Relaxed structures: W3VS5Se3

One point defect at a time was put into W3VS5Se3: Se vacancy (site 3 of 3); H interstitial. The perfect cell has 36 atoms. Its lattice was held, and the atoms relaxed.

W3VS5Se3 (P3m1), spin-polarized, relaxed in r2SCAN+D3(BJ):
{"group": "P3m1", "cell": {"a": 3.216, "c": 25.155}, "sites": [["S", "1a", 0, 0, 0.3139], ["S", "1a", 0, 0, 0.4367], ["S", "1b", "1/3", "2/3", 0.0689], ["S", "1b", "1/3", "2/3", 0.1917], ["S", "1b", "1/3", "2/3", 0.5582], ["Se", "1a", 0, 0, 0.8092], ["Se", "1a", 0, 0, 0.9439], ["Se", "1b", "1/3", "2/3", 0.6803], ["V", "1a", 0, 0, 0.615], ["W", "1a", 0, 0, 0.1303], ["W", "1b", "1/3", "2/3", 0.3753], ["W", "1b", "1/3", "2/3", 0.8766]]}

A neutral Se vacancy (site 3 of 3) in W3VS5Se3 (P3m1), 36-atom cell, spin-polarized, relaxed in r2SCAN+D3(BJ):
{"group": "P31m", "cell": {"a": 5.57, "c": 25.155}, "sites": [["S", "1a", 0, 0, 0.3143], ["S", "1a", 0, 0, 0.4371], ["S", "2b", "1/3", "2/3", 0.3143], ["S", "2b", "1/3", "2/3", 0.4371], ["S", "3c", 0, 0.3333, 0.1918], ["S", "3c", 0, 0.3335, 0.069], ["S", "3c", 0, 0.3337, 0.5589], ["Se", "1a", 0, 0, 0.945], ["Se", "2b", "1/3", "2/3", 0.8084], ["Se", "2b", "1/3", "2/3", 0.9409], ["Se", "3c", 0, 0.3323, 0.681], ["V", "1a", 0, 0, 0.6154], ["V", "2b", "1/3", "2/3", 0.6158], ["W", "1a", 0, 0, 0.1304], ["W", "2b", "1/3", "2/3", 0.1304], ["W", "3c", 0, 0.3167, 0.8753], ["W", "3c", 0, 0.3333, 0.3757]]}

A neutral Se vacancy (site 3 of 3) in W3VS5Se3 (P3m1), 36-atom cell, spin-polarized, relaxed in rVV10:
{"group": "P31m", "cell": {"a": 5.653, "c": 25.316}, "sites": [["S", "1a", 0, 0, 0.314], ["S", "1a", 0, 0, 0.4378], ["S", "2b", "1/3", "2/3", 0.314], ["S", "2b", "1/3", "2/3", 0.4378], ["S", "3c", 0, 0.6663, 0.5582], ["S", "3c", 0, 0.6665, 0.0688], ["S", "3c", 0, 0.6667, 0.1927], ["Se", "1a", 0, 0, 0.9463], ["Se", "2b", "1/3", "2/3", 0.8074], ["Se", "2b", "1/3", "2/3", 0.9417], ["Se", "3c", 0, 0.6677, 0.6811], ["V", "1a", 0, 0, 0.6145], ["V", "2b", "1/3", "2/3", 0.6148], ["W", "1a", 0, 0, 0.1307], ["W", "2b", "1/3", "2/3", 0.1308], ["W", "3c", 0, 0.6667, 0.3759], ["W", "3c", 0, 0.6844, 0.8752]]}

A neutral H interstitial in W3VS5Se3 (P3m1), 36-atom cell, spin-polarized, relaxed in r2SCAN+D3(BJ):
{"group": "P31m", "cell": {"a": 5.57, "c": 25.155}, "sites": [["H", "1a", 0, 0, 0.619], ["S", "3c", 0, 0.3332, 0.4384], ["S", "3c", 0, 0.3333, 0.3157], ["S", "3c", 0, 0.6551, 0.5592], ["S", "3c", 0, 0.6667, 0.0706], ["S", "3c", 0, 0.6667, 0.1934], ["Se", "3c", 0, 0.3332, 0.8109], ["Se", "3c", 0, 0.3333, 0.9457], ["Se", "3c", 0, 0.6572, 0.6824], ["V", "3c", 0, 0.3232, 0.6166], ["W", "3c", 0, "1/3", 0.132], ["W", "3c", 0, 0.6666, 0.3771], ["W", "3c", 0, 0.6666, 0.8783]]}

A neutral H interstitial in W3VS5Se3 (P3m1), 36-atom cell, spin-polarized, relaxed in rVV10:
{"group": "P31m", "cell": {"a": 5.653, "c": 25.316}, "sites": [["H", "1a", 0, 0, 0.6186], ["S", "3c", 0, 0.3333, 0.1944], ["S", "3c", 0, 0.3333, 0.0706], ["S", "3c", 0, 0.3455, 0.5583], ["S", "3c", 0, 0.6667, 0.315], ["S", "3c", 0, 0.6669, 0.4388], ["Se", "3c", 0, 0.3431, 0.6825], ["Se", "3c", 0, 0.6667, 0.947], ["Se", "3c", 0, 0.6668, 0.8103], ["V", "3c", 0, 0.6782, 0.6155], ["W", "3c", 0, 0.3334, 0.8787], ["W", "3c", 0, 0.3334, 0.3769], ["W", "3c", 0, "2/3", 0.1325]]}
